Relaxed structures: ScIn4GaN6

In ScIn4GaN6, one In atom in 12 (site 2 of 4) was replaced by Ge or Sn. All runs used one cell of 36 atoms, in which the atoms and the lattice relaxed.

Ge substituting for In (site 2 of 4) in ScIn4GaN6 (P3m1), 1 in 12, relaxed in LDA (VASP):
{"group": "P31m", "cell": {"a": 5.956, "c": 16.403}, "sites": [["Ga", "1a", 0, 0, 0.6726], ["Ga", "2b", "1/3", "2/3", 0.6753], ["Ge", "1a", 0, 0, 0.9918], ["In", "1a", 0, 0, 0.3391], ["In", "2b", "1/3", "2/3", 0.3358], ["In", "2b", "1/3", "2/3", 0.9891], ["In", "3c", 0, 0.3306, 0.1614], ["In", "3c", 0, 0.3352, 0.5121], ["N", "1a", 0, 0, 0.1066], ["N", "1a", 0, 0, 0.4697], ["N", "1a", 0, 0, 0.7892], ["N", "2b", "1/3", "2/3", 0.1181], ["N", "2b", "1/3", "2/3", 0.4669], ["N", "2b", "1/3", "2/3", 0.7939], ["N", "3c", 0, 0.2965, 0.9515], ["N", "3c", 0, 0.3304, 0.2911], ["N", "3c", 0, 0.3349, 0.6457], ["Sc", "3c", 0, 0.3288, 0.8224]]}

Sn substituting for In (site 2 of 4) in ScIn4GaN6 (P3m1), 1 in 12, relaxed in LDA (VASP):
{"group": "P31m", "cell": {"a": 5.993, "c": 16.5}, "sites": [["Ga", "1a", 0, 0, 0.6726], ["Ga", "2b", "1/3", "2/3", 0.673], ["In", "1a", 0, 0, 0.3391], ["In", "2b", "1/3", "2/3", 0.3383], ["In", "2b", "1/3", "2/3", 0.9904], ["In", "3c", 0, 0.3337, 0.5119], ["In", "3c", 0, 0.3349, 0.1649], ["N", "1a", 0, 0, 0.1166], ["N", "1a", 0, 0, 0.4693], ["N", "1a", 0, 0, 0.7894], ["N", "2b", "1/3", "2/3", 0.1195], ["N", "2b", "1/3", "2/3", 0.4687], ["N", "2b", "1/3", "2/3", 0.79], ["N", "3c", 0, 0.3229, 0.9469], ["N", "3c", 0, 0.3325, 0.294], ["N", "3c", 0, 0.3335, 0.6447], ["Sc", "3c", 0, 0.3327, 0.8184], ["Sn", "1a", 0, 0, 0.9906]]}
